Crystal record: Nb8VRu4Sn (I4/mcm)

The starting structure is that of Nb9Ni4Ge (I4/mcm), with the Nb on one of its sites replaced by V, Ni replaced by Ru, and Ge replaced by Sn.

VASP relaxed the atoms and the lattice in PBE, with PBE PAW potentials (V_pv, Nb_pv, Ru_pv, Sn_d), a 520 eV cutoff, Gaussian smearing of 0.1 eV and 5×5×5 k-points along the computed cell's own vectors. The spins are collinear and spin–orbit coupling is left out, so no moment has an orbital part. An atom's moment is the part within a sphere round it, so the atoms' moments needn't add up to the cell's.

Computing times, on virtual CPUs of a shared Intel Xeon server
Method | k-points | Work | Runs | Total CPU time
PBE (VASP) | 5×5×5 | 1 cell of 28 atoms, relaxed | 3 | 6.5 h
A total includes any relaxation, mostly from another method's geometry, and further runs for band edges, spin states, other properties or references, whose cells and meshes can differ.

The PBE formation energy is against the pure elements, each relaxed by the same method, and has no fitted corrections. In a test on known compounds, such values lay typically 0.05 eV per atom from measured enthalpies, and over 0.18 in one case of ten. It doesn't show whether the crystal is stable against other compounds.

The crystal is tetragonal (I4/mcm). Its 28-atom cell in JSON:
{"lattice_angstrom": [[0.0, 0.0, -5.2896], [6.7439, -6.7439, -2.6448], [-6.7439, -6.7439, 2.6448]], "species": ["V", "V", "Nb", "Nb", "Nb", "Nb", "Nb", "Nb", "Nb", "Nb", "Nb", "Nb", "Nb", "Nb", "Nb", "Nb", "Nb", "Nb", "Ru", "Ru", "Ru", "Ru", "Ru", "Ru", "Ru", "Ru", "Sn", "Sn"], "fractional": [[0.25, 0.5, 0.5], [0.75, 0.5, 0.5], [0.1995, 0.2359, 0.6349], [0.8005, 0.7641, 0.3651], [0.3005, 0.6349, 0.2359], [0.6995, 0.3651, 0.7641], [0.4354, 0.3651, 0.2359], [0.5646, 0.6349, 0.7641], [0.9354, 0.7641, 0.6349], [0.0646, 0.2359, 0.3651], [0.4093, 0.9199, 0.7386], [0.5907, 0.0801, 0.2614], [0.0907, 0.7386, 0.9199], [0.9093, 0.2614, 0.0801], [0.3292, 0.2614, 0.9199], [0.6708, 0.7386, 0.0801], [0.8292, 0.0801, 0.7386], [0.1708, 0.9199, 0.2614], [0.5, 0.0, 0.5], [0.0, 0.0, 0.5], [0.5, 0.5, 0.0], [0.0, 0.5, 0.0], [0.8745, 0.5, 0.2491], [0.1255, 0.5, 0.7509], [0.6255, 0.2491, 0.5], [0.3745, 0.7509, 0.5], [0.75, 0.0, 0.0], [0.25, 0.0, 0.0]]}

Spin moments in μB, in the same order of atoms:
PBE: 0.00 0.00 0.00 0.00 0.00 0.00 0.00 0.00 0.00 0.00 0.00 0.00 0.00 0.00 0.00 0.00 0.00 0.00 0.00 0.00 0.00 0.00 0.00 0.00 0.00 0.00 0.00 0.00

Net spin moment of the 28-atom cell: PBE gives 0.00 μB
Formation energy: PBE gives −0.133 eV/atom
Volume: PBE gives 17.18 Å³ per atom

In PBE the state given has no atom with a moment of 0.1 μB or more, and no gap or one of under 0.1 eV. Its spins started with sizes of 2.5 μB on V. The crystal was first relaxed from a start with parallel spins, and one other pattern of signs was then tried at that geometry. That ended with much the same moments as the first. An order that wasn't tried may lie lower. The relaxation kept the symmetry of the atoms and their starting spins. Any distortions of under 0.02 Å were then averaged out.